Relaxed structures: SnSi4C5

One point defect at a time was put into SnSi4C5: Si vacancy (site 2 of 4); C-on-Si antisite (site 2 of 4); C-on-Si antisite (site 4 of 4). The perfect cell has 30 atoms. Its lattice was held, and the atoms relaxed.

A neutral Si vacancy (site 2 of 4) in SnSi4C5 (R3m), 30-atom cell, spin-polarized, relaxed in PBEsol:
29
Lattice="-4.7641 -2.7506 0 4.7641 -2.7506 0 1.588 0.9169 13.0421" pbc="T T T"
Sn 1.58 -2.749 1.942
Sn -0.002 -0.008 1.942
Sn -1.588 -2.751 1.955
C -0.001 -3.676 2.879
C 3.168 -3.664 2.879
C 1.584 -0.919 2.887
Si -0.003 -3.671 4.742
Si 3.171 -3.669 4.742
Si 1.582 -0.92 4.752
C -0.01 -1.839 5.162
C 1.584 -4.584 5.311
C 3.174 -1.837 5.311
Si 1.583 -4.572 7.18
Si 3.184 -1.845 7.18
C -1.843 -2.898 7.89
C 1.821 -2.874 7.888
C 4.774 -2.487 7.888
Si -1.578 -2.745 9.716
Si 1.594 -2.746 9.709
Si 0.007 0.003 9.709
C 0.006 -3.65 10.34
C -1.57 -0.92 10.34
C 1.581 -0.921 10.337
Si 0.004 -3.66 12.219
Si -1.579 -0.917 12.219
Si 1.588 -0.917 12.218
C -3.172 -1.833 12.803
C 0.004 -1.832 12.822
C 3.179 -1.831 12.803

A neutral C-on-Si antisite (site 2 of 4) in SnSi4C5 (R3m), 30-atom cell, relaxed in PBEsol:
30
Lattice="-4.7641 -2.7506 0 4.7641 -2.7506 0 1.588 0.9169 13.0421" pbc="T T T"
Sn -1.598 -2.756 1.968
Sn 1.598 -2.756 1.981
Sn 4.764 -2.739 1.981
C -0.002 -3.644 2.92
C -1.569 -0.931 2.92
C 1.572 -0.926 2.92
Si -0.001 -3.649 4.777
Si -1.573 -0.927 4.777
Si 1.574 -0.925 4.776
C 1.587 -4.584 5.327
C 3.176 -1.835 5.327
C 0 -1.834 5.562
Si -3.176 -1.834 7.19
C 0 -1.833 7.195
Si 3.176 -1.834 7.19
C -1.409 -2.647 7.758
C 1.409 -2.646 7.758
C 0 -0.207 7.758
Si -1.552 -2.73 9.665
Si 1.552 -2.73 9.665
Si 0 -0.042 9.665
C 0 -3.688 10.294
C 3.158 -3.657 10.294
C 1.605 -0.907 10.298
Si 0 -3.678 12.199
Si 3.167 -3.662 12.199
Si 1.597 -0.912 12.204
C 1.588 -4.581 12.811
C -0.003 -1.835 12.786
C 3.179 -1.835 12.811

A neutral C-on-Si antisite (site 4 of 4) in SnSi4C5 (R3m), 30-atom cell, relaxed in PBEsol:
30
Lattice="-4.7641 -2.7506 0 4.7641 -2.7506 0 1.588 0.9169 13.0421" pbc="T T T"
Sn -1.587 -2.776 1.911
Sn 1.608 -2.739 1.91
Sn 4.743 -2.737 1.911
C 0.015 -3.659 2.862
C -1.588 -0.934 2.856
C 1.573 -0.908 2.856
Si 0.007 -3.663 4.714
Si -1.588 -0.924 4.708
Si 1.581 -0.913 4.708
C -3.172 -1.836 5.343
C 0 -1.829 5.343
C 3.172 -1.836 5.327
Si -3.173 -1.835 7.238
Si 0 -1.831 7.238
Si 3.174 -1.835 7.231
C -1.572 -2.761 7.866
C 1.573 -2.759 7.866
C 4.763 -2.732 7.866
Si -1.575 -2.759 9.766
Si 1.575 -2.758 9.766
Si 4.763 -2.735 9.766
C -1.588 -0.917 10.323
C 1.588 -0.917 10.323
C 0 -3.667 10.55
C 0 -3.667 12.19
Si -1.588 -0.917 12.185
Si 1.588 -0.917 12.185
C 1.395 -4.473 12.722
C 0 -2.057 12.722
C 3.368 -1.723 12.722
